Relaxed structures: CrPt5

In CrPt5, one Cr atom in 6 was replaced by Mn, Ni or Mo. All runs used one cell of 36 atoms, in which the atoms and the lattice relaxed.

CrPt5 (Amm2), spin-polarized, relaxed in PBEsol:
{"group": "Amm2", "cell": {"a": 4.538, "b": 8.199, "c": 4.733}, "sites": [["Cr", "2b", 0.5, 0, 0.001], ["Pt", "2a", 0, 0, 0.3305], ["Pt", "4d", 0, 0.1649, 0.8345], ["Pt", "4e", 0.5, 0.1672, 0.4997]]}

CrPt5 (Amm2), spin-polarized, relaxed in r2SCAN:
{"group": "Amm2", "cell": {"a": 4.622, "b": 8.238, "c": 4.761}, "sites": [["Cr", "2a", 0, 0, 0.0003], ["Pt", "2b", 0.5, 0, 0.3356], ["Pt", "4d", 0, 0.1674, 0.4993], ["Pt", "4e", 0.5, 0.1669, 0.8328]]}

Mn substituting for Cr in CrPt5 (Amm2), 1 in 6, spin-polarized, relaxed in PBEsol:
{"group": "Imm2", "cell": {"a": 8.203, "b": 9.077, "c": 14.207}, "sites": [["Cr", "2a", 0, 0, 0.3336], ["Cr", "2a", 0, 0, 0.6666], ["Cr", "2b", 0, 0.5, 0.0002], ["Cr", "2b", 0, 0.5, 0.3334], ["Cr", "2b", 0, 0.5, 0.6673], ["Mn", "2a", 0, 0, 0.9999], ["Pt", "4c", 0.1665, 0.5, 0.8338], ["Pt", "4c", 0.1665, 0, 0.4999], ["Pt", "4c", 0.167, 0.5, 0.1657], ["Pt", "4c", 0.1671, 0.5, 0.4998], ["Pt", "4c", 0.1679, 0, 0.1675], ["Pt", "4c", 0.1683, 0, 0.8321], ["Pt", "4d", 0, 0.2492, 0.777], ["Pt", "4d", 0, 0.2503, 0.4436], ["Pt", "4d", 0, 0.2507, 0.1108], ["Pt", "8e", 0.1649, 0.2498, 0.2783], ["Pt", "8e", 0.1649, 0.2505, 0.6116], ["Pt", "8e", 0.1656, 0.2507, 0.9448]]}

Mn substituting for Cr in CrPt5 (Amm2), 1 in 6, spin-polarized, relaxed in r2SCAN (doubtful):
{"group": "Imm2", "cell": {"a": 8.252, "b": 9.233, "c": 14.296}, "sites": [["Cr", "2a", 0, 0, 0.3339], ["Cr", "2a", 0, 0, 0.6659], ["Cr", "2b", 0, 0.5, 0.0001], ["Cr", "2b", 0, 0.5, 0.333], ["Cr", "2b", 0, 0.5, 0.6669], ["Mn", "2a", 0, 0, 0.9999], ["Pt", "4c", 0.1663, 0, 0.4999], ["Pt", "4c", 0.1663, 0.5, 0.1648], ["Pt", "4c", 0.1663, 0.5, 0.8346], ["Pt", "4c", 0.1677, 0.5, 0.4994], ["Pt", "4c", 0.1684, 0, 0.8311], ["Pt", "4c", 0.1685, 0, 0.168], ["Pt", "4d", 0, 0.2491, 0.1123], ["Pt", "4d", 0, 0.2494, 0.7787], ["Pt", "4d", 0, 0.2506, 0.4453], ["Pt", "8e", 0.167, 0.2498, 0.2777], ["Pt", "8e", 0.167, 0.2504, 0.6111], ["Pt", "8e", 0.1674, 0.2495, 0.9443]]}

Ni substituting for Cr in CrPt5 (Amm2), 1 in 6, spin-polarized, relaxed in PBEsol:
{"group": "Imm2", "cell": {"a": 8.186, "b": 9.08, "c": 14.172}, "sites": [["Cr", "2a", 0, 0, 0.3335], ["Cr", "2a", 0, 0, 0.6666], ["Cr", "2a", 0, 0, 0.9997], ["Cr", "2b", 0, 0.5, 0.3332], ["Cr", "2b", 0, 0.5, 0.6668], ["Ni", "2b", 0, 0.5, 0.0001], ["Pt", "4c", 0.166, 0, 0.4996], ["Pt", "4c", 0.1665, 0.5, 0.1664], ["Pt", "4c", 0.1669, 0.5, 0.8332], ["Pt", "4c", 0.1671, 0, 0.8326], ["Pt", "4c", 0.1674, 0.5, 0.4999], ["Pt", "4c", 0.1674, 0, 0.167], ["Pt", "4d", 0, 0.2485, 0.1102], ["Pt", "4d", 0, 0.2504, 0.4436], ["Pt", "4d", 0, 0.2508, 0.7771], ["Pt", "8e", 0.1647, 0.2502, 0.2784], ["Pt", "8e", 0.1648, 0.2491, 0.9451], ["Pt", "8e", 0.1651, 0.2496, 0.6116]]}

Ni substituting for Cr in CrPt5 (Amm2), 1 in 6, spin-polarized, relaxed in r2SCAN:
{"group": "Imm2", "cell": {"a": 8.231, "b": 9.246, "c": 14.248}, "sites": [["Cr", "2a", 0, 0, 0.0004], ["Cr", "2a", 0, 0, 0.3341], ["Cr", "2a", 0, 0, 0.6664], ["Cr", "2b", 0, 0.5, 0.3326], ["Cr", "2b", 0, 0.5, 0.6665], ["Ni", "2b", 0, 0.5, 0.0009], ["Pt", "4c", 0.1656, 0.5, 0.1643], ["Pt", "4c", 0.1656, 0, 0.4995], ["Pt", "4c", 0.1657, 0.5, 0.8348], ["Pt", "4c", 0.1679, 0, 0.1682], ["Pt", "4c", 0.1681, 0, 0.8317], ["Pt", "4c", 0.1681, 0.5, 0.4997], ["Pt", "4d", 0, 0.249, 0.1113], ["Pt", "4d", 0, 0.2501, 0.7786], ["Pt", "4d", 0, 0.251, 0.4451], ["Pt", "8e", 0.1665, 0.2503, 0.9445], ["Pt", "8e", 0.167, 0.2504, 0.2776], ["Pt", "8e", 0.1672, 0.2503, 0.611]]}

Mo substituting for Cr in CrPt5 (Amm2), 1 in 6, spin-polarized, relaxed in PBEsol:
{"group": "Imm2", "cell": {"a": 8.219, "b": 9.071, "c": 14.232}, "sites": [["Cr", "2a", 0, 0, 0.0002], ["Cr", "2a", 0, 0, 0.3334], ["Cr", "2a", 0, 0, 0.6673], ["Cr", "2b", 0, 0.5, 0.3339], ["Cr", "2b", 0, 0.5, 0.6666], ["Mo", "2b", 0, 0.5, 0.0001], ["Pt", "4c", 0.1659, 0, 0.5], ["Pt", "4c", 0.167, 0, 0.167], ["Pt", "4c", 0.167, 0.5, 0.8326], ["Pt", "4c", 0.1671, 0, 0.8332], ["Pt", "4c", 0.1675, 0.5, 0.5002], ["Pt", "4c", 0.1677, 0.5, 0.1669], ["Pt", "4d", 0, 0.2488, 0.7765], ["Pt", "4d", 0, 0.2506, 0.4435], ["Pt", "4d", 0, 0.2506, 0.1102], ["Pt", "8e", 0.1646, 0.2508, 0.6117], ["Pt", "8e", 0.1649, 0.2502, 0.2782], ["Pt", "8e", 0.1655, 0.2512, 0.9447]]}

Mo substituting for Cr in CrPt5 (Amm2), 1 in 6, spin-polarized, relaxed in r2SCAN:
{"group": "Imm2", "cell": {"a": 8.259, "b": 9.213, "c": 14.323}, "sites": [["Cr", "2a", 0, 0, 0.0004], ["Cr", "2a", 0, 0, 0.3336], ["Cr", "2a", 0, 0, 0.6673], ["Cr", "2b", 0, 0.5, 0.3335], ["Cr", "2b", 0, 0.5, 0.6662], ["Mo", "2b", 0, 0.5, 0.0001], ["Pt", "4c", 0.1663, 0, 0.4997], ["Pt", "4c", 0.1663, 0.5, 0.8329], ["Pt", "4c", 0.1669, 0, 0.1677], ["Pt", "4c", 0.1676, 0.5, 0.1662], ["Pt", "4c", 0.1678, 0, 0.8333], ["Pt", "4c", 0.1684, 0.5, 0.5002], ["Pt", "4d", 0, 0.2481, 0.7778], ["Pt", "4d", 0, 0.2507, 0.4451], ["Pt", "4d", 0, 0.2524, 0.1107], ["Pt", "8e", 0.1663, 0.2513, 0.6111], ["Pt", "8e", 0.1664, 0.2531, 0.9444], ["Pt", "8e", 0.167, 0.2503, 0.2774]]}
